Relaxed structures: ZnO

In ZnO, one Zn atom in 27 was replaced by Mn or Ni. All runs used one cell of 54 atoms, in which the atoms and the lattice relaxed.

ZnO (F-43m), relaxed in r2SCAN+rVV10:
{"group": "F-43m", "cell": {"a": 4.539}, "sites": [["O", "4d", 0.25, 0.25, 0.75], ["Zn", "4a", 0, 0, 0]]}

ZnO (F-43m), relaxed in HSE12s:
{"group": "F-43m", "cell": {"a": 4.551}, "sites": [["O", "4d", 0.25, 0.25, 0.75], ["Zn", "4a", 0, 0, 0]]}

Mn substituting for Zn in ZnO (F-43m), 1 in 27, spin-polarized, relaxed in r2SCAN:
{"group": "F-43m", "cell": {"a": 13.677}, "sites": [["Mn", "4a", 0, 0, 0], ["O", "4d", 0.25, 0.25, 0.75], ["O", "16e", 0.0833, 0.0833, 0.4167], ["O", "16e", 0.0857, 0.0857, 0.0857], ["O", "24g", 0.0835, 0.25, 0.25], ["O", "48h", 0.0834, 0.0834, 0.7499], ["Zn", "16e", 0.1667, 0.1667, 0.6667], ["Zn", "16e", 0.1667, 0.1667, 0.3333], ["Zn", "24f", 0, 0, 0.3334], ["Zn", "48h", 0.0001, 0.1673, 0.8327]]}

Mn substituting for Zn in ZnO (F-43m), 1 in 27, spin-polarized, relaxed in PBEsol:
{"group": "F-43m", "cell": {"a": 13.66}, "sites": [["Mn", "4a", 0, 0, 0], ["O", "4d", 0.25, 0.25, 0.75], ["O", "16e", 0.0833, 0.0833, 0.4167], ["O", "16e", 0.0846, 0.0846, 0.0846], ["O", "24g", 0.0834, 0.25, 0.25], ["O", "48h", 0.0833, 0.0833, 0.75], ["Zn", "16e", 0.1667, 0.1667, 0.6667], ["Zn", "16e", 0.1667, 0.1667, 0.3333], ["Zn", "24f", 0, 0, 0.3335], ["Zn", "48h", 0.0002, 0.1672, 0.8328]]}

Mn substituting for Zn in ZnO (F-43m), 1 in 27, spin-polarized, relaxed in r2SCAN+rVV10:
{"group": "F-43m", "cell": {"a": 13.635}, "sites": [["Mn", "4a", 0, 0, 0], ["O", "4d", 0.25, 0.25, 0.75], ["O", "16e", 0.0834, 0.0834, 0.4166], ["O", "16e", 0.0857, 0.0857, 0.0857], ["O", "24g", 0.0835, 0.25, 0.25], ["O", "48h", 0.0834, 0.0834, 0.7499], ["Zn", "16e", 0.1667, 0.1667, 0.6667], ["Zn", "16e", 0.1667, 0.1667, 0.3333], ["Zn", "24f", 0, 0, 0.3334], ["Zn", "48h", 0.0001, 0.1673, 0.8327]]}

Mn substituting for Zn in ZnO (F-43m), 1 in 27, spin-polarized, relaxed in HSE12s:
{"group": "F-43m", "cell": {"a": 13.674}, "sites": [["Mn", "4a", 0, 0, 0], ["O", "4d", 0.25, 0.25, 0.75], ["O", "16e", 0.0833, 0.0833, 0.4167], ["O", "16e", 0.0859, 0.0859, 0.0859], ["O", "24g", 0.0836, 0.25, 0.25], ["O", "48h", 0.0834, 0.0834, 0.75], ["Zn", "16e", 0.1667, 0.1667, 0.6667], ["Zn", "16e", 0.1667, 0.1667, 0.3333], ["Zn", "24f", 0, 0, 0.3333], ["Zn", "48h", 0, 0.1674, 0.1674]]}

Mn substituting for Zn in ZnO (F-43m), 1 in 27, spin-polarized, relaxed in HSE06:
{"group": "F-43m", "cell": {"a": 13.73}, "sites": [["Mn", "4a", 0, 0, 0], ["O", "4d", 0.25, 0.25, 0.75], ["O", "16e", 0.0833, 0.0833, 0.4167], ["O", "16e", 0.0857, 0.0857, 0.0857], ["O", "24g", 0.0835, 0.25, 0.25], ["O", "48h", 0.0834, 0.0834, 0.75], ["Zn", "16e", 0.1667, 0.1667, 0.6667], ["Zn", "16e", 0.1667, 0.1667, 0.3333], ["Zn", "24f", 0, 0, 0.3333], ["Zn", "48h", 0, 0.1673, 0.8327]]}

Ni substituting for Zn in ZnO (F-43m), 1 in 27, spin-polarized, relaxed in r2SCAN (doubtful: the run may have ended in a false, metastable or unconverged electronic or spin state):
{"group": "F-43m", "cell": {"a": 13.655}, "sites": [["Ni", "4a", 0, 0, 0], ["O", "4d", 0.25, 0.25, 0.75], ["O", "16e", 0.0823, 0.0823, 0.0823], ["O", "16e", 0.0833, 0.0833, 0.4167], ["O", "24g", 0.0832, 0.25, 0.25], ["O", "48h", 0.0833, 0.0833, 0.7501], ["Zn", "16e", 0.1666, 0.1666, 0.3334], ["Zn", "16e", 0.1667, 0.1667, 0.6667], ["Zn", "24f", 0, 0, 0.3334], ["Zn", "48h", 0.0001, 0.1666, 0.8334]]}

Ni substituting for Zn in ZnO (F-43m), 1 in 27, spin-polarized, relaxed in PBEsol:
{"group": "F-43m", "cell": {"a": 13.64}, "sites": [["Ni", "4a", 0, 0, 0], ["O", "4d", 0.25, 0.25, 0.75], ["O", "16e", 0.0821, 0.0821, 0.0821], ["O", "16e", 0.0833, 0.0833, 0.4167], ["O", "24g", 0.0831, 0.25, 0.25], ["O", "48h", 0.0833, 0.0833, 0.7501], ["Zn", "16e", 0.1666, 0.1666, 0.3334], ["Zn", "16e", 0.1667, 0.1667, 0.6667], ["Zn", "24f", 0, 0, 0.3334], ["Zn", "48h", 0.0001, 0.1665, 0.8335]]}

Ni substituting for Zn in ZnO (F-43m), 1 in 27, spin-polarized, relaxed in r2SCAN+rVV10 (doubtful: the run may have ended in a false, metastable or unconverged electronic or spin state):
{"group": "F-43m", "cell": {"a": 13.614}, "sites": [["Ni", "4a", 0, 0, 0], ["O", "4d", 0.25, 0.25, 0.75], ["O", "16e", 0.0822, 0.0822, 0.0822], ["O", "16e", 0.0833, 0.0833, 0.4167], ["O", "24g", 0.0832, 0.25, 0.25], ["O", "48h", 0.0833, 0.0833, 0.7501], ["Zn", "16e", 0.1666, 0.1666, 0.3334], ["Zn", "16e", 0.1667, 0.1667, 0.6667], ["Zn", "24f", 0, 0, 0.3334], ["Zn", "48h", 0.0001, 0.1666, 0.8334]]}
